Tetragonal K3BiNb2O9 from first principles

K3BiNb2O9 was modelled from K3TaNb2O9 (P4mm; itself made from KNbO3 by substitution) by replacing Ta by Bi.

How was it computed?
PBE: plane-wave DFT (VASP), gave the structure
SevenNet-0: machine-learned potential, relaxed for itself

Computing times, on virtual CPUs of a shared server
Method | k-points | One run
PBE (VASP) | 8×8×3 | 3.8 min on 2 CPUs
SevenNet-0 | n/a | under 1 s on 1 CPU
One run is the wall time to compute the 15-atom cell from scratch, at fixed geometry with those k-points, plus any analysis of its bands, orbitals and charges, which differs between methods.

A machine-learned potential finds that this structure, once disturbed, distorts and gains at least 20 meV per atom. The relaxed crystal lies within 0.1 Å of the higher symmetry P4/mmm. In a test of crystals so near a higher symmetry, about one in twenty had stopped over 1 meV per atom short of its minimum. The density of states is a broadened average over interpolated bands, and can be 20% or more from the value at the Fermi level itself. The orbitals' densities at the program's own Fermi level add up to more than the PBE density of states. Two such values in three are over 10% too low, and some by half.

Where are the atoms?
data_K3BiNb2O9
_symmetry_space_group_name_H-M 'P4mm'
_symmetry_Int_Tables_number 99
_cell_length_a 4.101
_cell_length_b 4.101
_cell_length_c 12.336
_cell_angle_alpha 90
_cell_angle_beta 90
_cell_angle_gamma 90
loop_
_atom_site_label
_atom_site_fract_x
_atom_site_fract_y
_atom_site_fract_z
O1 0 0.5 0.3348
O2 0 0 0.1744
O3 0 0.5 0.6563
O4 0 0 0.4951
O5 0 0.5 0.994
O6 0 0 0.8166
K1 0.5 0.5 0.1702
K2 0.5 0.5 0.496
K3 0.5 0.5 0.8223
Nb1 0 0 0.3336
Nb2 0 0 0.6595
Bi1 0 0 0.9969

What does the calculation predict?
Property | PBE | SevenNet-0
Formation energy (eV/atom) | −2.042 | −2.009
Volume per atom (Å³) | 13.83 | 14.04
Density of states within 0.4 eV of E_F (states/eV per atom) | 0.15 | n/a

It has no band gap in PBE, and the states at the Fermi level are mainly O p.

What is known of its stability?
At 0 K, SevenNet-0 finds it unstable, with imaginary vibration at the zone centre (down to 266i cm⁻¹).